Relaxed structures: HgMg5Se4Te2

In HgMg5Se4Te2, every Hg atom was replaced by Zn or Sn. Each began in the structure of HgMg5Se4Te2, and the atoms and the lattice relaxed within its symmetry.

HgMg5Se4Te2 (P3m1), relaxed in PBEsol (VASP):
{"group": "P3m1", "cell": {"a": 4.354, "c": 21.079}, "sites": [["Hg", "1b", "1/3", "2/3", 0.6654], ["Mg", "1b", "1/3", "2/3", 0.0053], ["Mg", "1b", "1/3", "2/3", 0.3172], ["Mg", "1c", "2/3", "1/3", 0.1614], ["Mg", "1c", "2/3", "1/3", 0.5004], ["Mg", "1c", "2/3", "1/3", 0.8489], ["Se", "1b", "1/3", "2/3", 0.1272], ["Se", "1c", "2/3", "1/3", 0.2833], ["Se", "1c", "2/3", "1/3", 0.6231], ["Se", "1c", "2/3", "1/3", 0.971], ["Te", "1b", "1/3", "2/3", 0.4497], ["Te", "1b", "1/3", "2/3", 0.7987]]}

HgMg5Se4Te2 (P3m1), relaxed in TM (VASP):
{"group": "P3m1", "cell": {"a": 4.34, "c": 21.093}, "sites": [["Hg", "1b", "1/3", "2/3", 0.6661], ["Mg", "1b", "1/3", "2/3", 0.0056], ["Mg", "1b", "1/3", "2/3", 0.3173], ["Mg", "1c", "2/3", "1/3", 0.1616], ["Mg", "1c", "2/3", "1/3", 0.5], ["Mg", "1c", "2/3", "1/3", 0.8495], ["Se", "1b", "1/3", "2/3", 0.1271], ["Se", "1c", "2/3", "1/3", 0.2831], ["Se", "1c", "2/3", "1/3", 0.6219], ["Se", "1c", "2/3", "1/3", 0.971], ["Te", "1b", "1/3", "2/3", 0.4493], ["Te", "1b", "1/3", "2/3", 0.7992]]}

HgMg5Se4Te2 (P3m1), relaxed in LC-ωPBE (VASP):
{"group": "P3m1", "cell": {"a": 4.304, "c": 21.047}, "sites": [["Hg", "1b", "1/3", "2/3", 0.6654], ["Mg", "1b", "1/3", "2/3", 0.0052], ["Mg", "1b", "1/3", "2/3", 0.3187], ["Mg", "1c", "2/3", "1/3", 0.1621], ["Mg", "1c", "2/3", "1/3", 0.5017], ["Mg", "1c", "2/3", "1/3", 0.848], ["Se", "1b", "1/3", "2/3", 0.1264], ["Se", "1c", "2/3", "1/3", 0.2834], ["Se", "1c", "2/3", "1/3", 0.6236], ["Se", "1c", "2/3", "1/3", 0.9693], ["Te", "1b", "1/3", "2/3", 0.4505], ["Te", "1b", "1/3", "2/3", 0.7973]]}

HgMg5Se4Te2 (P3m1), relaxed in WC (SIESTA):
{"group": "P3m1", "cell": {"a": 4.376, "c": 21.032}, "sites": [["Hg", "1b", "1/3", "2/3", 0.6621], ["Mg", "1b", "1/3", "2/3", 0.0045], ["Mg", "1b", "1/3", "2/3", 0.3191], ["Mg", "1c", "2/3", "1/3", 0.162], ["Mg", "1c", "2/3", "1/3", 0.5017], ["Mg", "1c", "2/3", "1/3", 0.847], ["Se", "1b", "1/3", "2/3", 0.1275], ["Se", "1c", "2/3", "1/3", 0.2851], ["Se", "1c", "2/3", "1/3", 0.6245], ["Se", "1c", "2/3", "1/3", 0.97], ["Te", "1b", "1/3", "2/3", 0.4523], ["Te", "1b", "1/3", "2/3", 0.796]]}

ZnMg5Se4Te2 (P3m1), relaxed in PBEsol (VASP):
{"group": "P3m1", "cell": {"a": 4.274, "c": 21.005}, "sites": [["Mg", "1b", "1/3", "2/3", 0.0026], ["Mg", "1b", "1/3", "2/3", 0.3219], ["Mg", "1c", "2/3", "1/3", 0.1624], ["Mg", "1c", "2/3", "1/3", 0.5087], ["Mg", "1c", "2/3", "1/3", 0.8428], ["Se", "1b", "1/3", "2/3", 0.1248], ["Se", "1c", "2/3", "1/3", 0.2846], ["Se", "1c", "2/3", "1/3", 0.6316], ["Se", "1c", "2/3", "1/3", 0.965], ["Te", "1b", "1/3", "2/3", 0.4545], ["Te", "1b", "1/3", "2/3", 0.7891], ["Zn", "1b", "1/3", "2/3", 0.6637]]}

ZnMg5Se4Te2 (P3m1), relaxed in LC-ωPBE (VASP):
{"group": "P3m1", "cell": {"a": 4.232, "c": 20.959}, "sites": [["Mg", "1b", "1/3", "2/3", 0.0027], ["Mg", "1b", "1/3", "2/3", 0.3227], ["Mg", "1c", "2/3", "1/3", 0.1628], ["Mg", "1c", "2/3", "1/3", 0.509], ["Mg", "1c", "2/3", "1/3", 0.8426], ["Se", "1b", "1/3", "2/3", 0.1244], ["Se", "1c", "2/3", "1/3", 0.2845], ["Se", "1c", "2/3", "1/3", 0.6312], ["Se", "1c", "2/3", "1/3", 0.9642], ["Te", "1b", "1/3", "2/3", 0.4547], ["Te", "1b", "1/3", "2/3", 0.7889], ["Zn", "1b", "1/3", "2/3", 0.664]]}

SnMg5Se4Te2 (P3m1), unstable to distortion according to a learned potential, relaxed in PBEsol (VASP):
{"group": "P3m1", "cell": {"a": 4.379, "c": 21.73}, "sites": [["Mg", "1b", "1/3", "2/3", 0.0118], ["Mg", "1b", "1/3", "2/3", 0.3098], ["Mg", "1c", "2/3", "1/3", 0.1611], ["Mg", "1c", "2/3", "1/3", 0.4865], ["Mg", "1c", "2/3", "1/3", 0.8633], ["Se", "1b", "1/3", "2/3", 0.1309], ["Se", "1c", "2/3", "1/3", 0.2801], ["Se", "1c", "2/3", "1/3", 0.6065], ["Se", "1c", "2/3", "1/3", 0.9821], ["Sn", "1b", "1/3", "2/3", 0.6656], ["Te", "1b", "1/3", "2/3", 0.4397], ["Te", "1b", "1/3", "2/3", 0.8143]]}

SnMg5Se4Te2 (P3m1), unstable to distortion according to a learned potential, relaxed in LC-ωPBE (VASP):
{"group": "P3m1", "cell": {"a": 4.323, "c": 21.931}, "sites": [["Mg", "1b", "1/3", "2/3", 0.0132], ["Mg", "1b", "1/3", "2/3", 0.31], ["Mg", "1c", "2/3", "1/3", 0.1619], ["Mg", "1c", "2/3", "1/3", 0.4851], ["Mg", "1c", "2/3", "1/3", 0.8651], ["Se", "1b", "1/3", "2/3", 0.131], ["Se", "1c", "2/3", "1/3", 0.2796], ["Se", "1c", "2/3", "1/3", 0.6038], ["Se", "1c", "2/3", "1/3", 0.9825], ["Sn", "1b", "1/3", "2/3", 0.665], ["Te", "1b", "1/3", "2/3", 0.4385], ["Te", "1b", "1/3", "2/3", 0.8162]]}

SnMg5Se4Te2 (P3m1), unstable to distortion according to a learned potential, relaxed in WC (SIESTA):
{"group": "P3m1", "cell": {"a": 4.399, "c": 21.856}, "sites": [["Mg", "1b", "1/3", "2/3", 0.012], ["Mg", "1b", "1/3", "2/3", 0.3102], ["Mg", "1c", "2/3", "1/3", 0.1614], ["Mg", "1c", "2/3", "1/3", 0.486], ["Mg", "1c", "2/3", "1/3", 0.863], ["Se", "1b", "1/3", "2/3", 0.131], ["Se", "1c", "2/3", "1/3", 0.2804], ["Se", "1c", "2/3", "1/3", 0.6061], ["Se", "1c", "2/3", "1/3", 0.982], ["Sn", "1b", "1/3", "2/3", 0.6661], ["Te", "1b", "1/3", "2/3", 0.4395], ["Te", "1b", "1/3", "2/3", 0.814]]}
